Magnetic moments of EuB2O4 (Pbcn)

The starting structure is Materials Project mp-540879.

Method
VASP relaxed the atoms and the lattice in PBE+U, with PBE PAW potentials (B, O, Eu), a 520 eV cutoff, Gaussian smearing of 0.05 eV, U = 6 eV on Eu f and 2×5×4 k-points along the computed cell's own vectors. The spins are collinear and spin–orbit coupling is left out, so no moment has an orbital part. An atom's moment is the part within a sphere round it, so the atoms' moments needn't add up to the cell's. In a test, a search of spin orders like the one below ended with antiparallel spins for three in four known antiferromagnets, and with parallel ones for seven in eight ferromagnets.

Computing times, on virtual CPUs of a shared Intel Xeon server
Method | k-points | Work | Runs | Total CPU time
PBE+U (VASP) | 2×5×4 | 1 cell of 28 atoms, relaxed | 4 | 4.4 h
A total includes any relaxation, mostly from another method's geometry, and further runs for band edges, spin states, other properties or references, whose cells and meshes can differ.

The PBE+U formation energy is against the pure elements, each relaxed by the same method. It includes the fitted corrections of Wang et al. (2021) that the Materials Project uses: −0.687 eV for each O. In a test on known compounds, such values lay typically 0.05 eV per atom from measured enthalpies, and over 0.18 in one case of ten. It doesn't show whether the crystal is stable against other compounds.

Structure
The crystal is orthorhombic (Pbcn). Its 28-atom cell in POSCAR format:
EuB2O4
1.0
12.1218 0 0
0 4.3895 0
0 0 6.7613
B O Eu
8 16 4
Direct
0.1942 0.8254 0.1242
0.8058 0.8254 0.3758
0.3058 0.6746 0.6242
0.6942 0.6746 0.8758
0.8058 0.1746 0.8758
0.1942 0.1746 0.6242
0.6942 0.3254 0.3758
0.3058 0.3254 0.1242
0.0908 0.7332 0.0914
0.9092 0.7332 0.4086
0.4092 0.7668 0.5914
0.5908 0.7668 0.9086
0.9092 0.2668 0.9086
0.0908 0.2668 0.5914
0.5908 0.2332 0.4086
0.4092 0.2332 0.0914
0.2118 0.1431 0.1458
0.7882 0.1431 0.3542
0.2882 0.3569 0.6458
0.7118 0.3569 0.8542
0.7882 0.8569 0.8542
0.2118 0.8569 0.6458
0.7118 0.6431 0.3542
0.2882 0.6431 0.1458
0 0.2649 0.25
0.5 0.2351 0.75
0 0.7351 0.75
0.5 0.7649 0.25

Spin moments in μB, in the same order of atoms:
PBE+U: 0.00 0.00 0.00 0.00 0.00 0.00 0.00 0.00 −0.02 −0.02 −0.02 −0.02 −0.02 −0.02 −0.02 −0.02 0.00 0.00 0.00 0.00 0.00 0.00 0.00 0.00 6.74 6.74 6.74 6.74

Results
Net spin moment of the 28-atom cell: PBE+U gives 28.00 μB
Formation energy: PBE+U gives −3.093 eV/atom
Volume: PBE+U gives 12.85 Å³ per atom

In PBE+U the state given has parallel spins, and a gap at the computed k-points. Its spins started with sizes of 7 μB on Eu. The crystal was first relaxed from a start with parallel spins, and two other patterns of signs were then tried at that geometry. The first state is the one given. The nearest other had antiparallel spins that cancel, and lay within 1 meV per atom of Eu of it, above or below. So small a difference leaves the true order open. The relaxation kept the symmetry of the atoms and their starting spins. Any distortions of under 0.02 Å were then averaged out.

Experiment
The measured lattice constant b is 4.343 Å (Machida, 1982; one of 2 reports), while PBE+U gives 4.389 Å. The measured lattice constant c is 6.593 Å (Machida, 1982; one of 2 reports), while PBE+U gives 6.761 Å. The measured lattice constant a is 12.063 Å (Machida, 1982; one of 2 reports), while PBE+U gives 12.122 Å.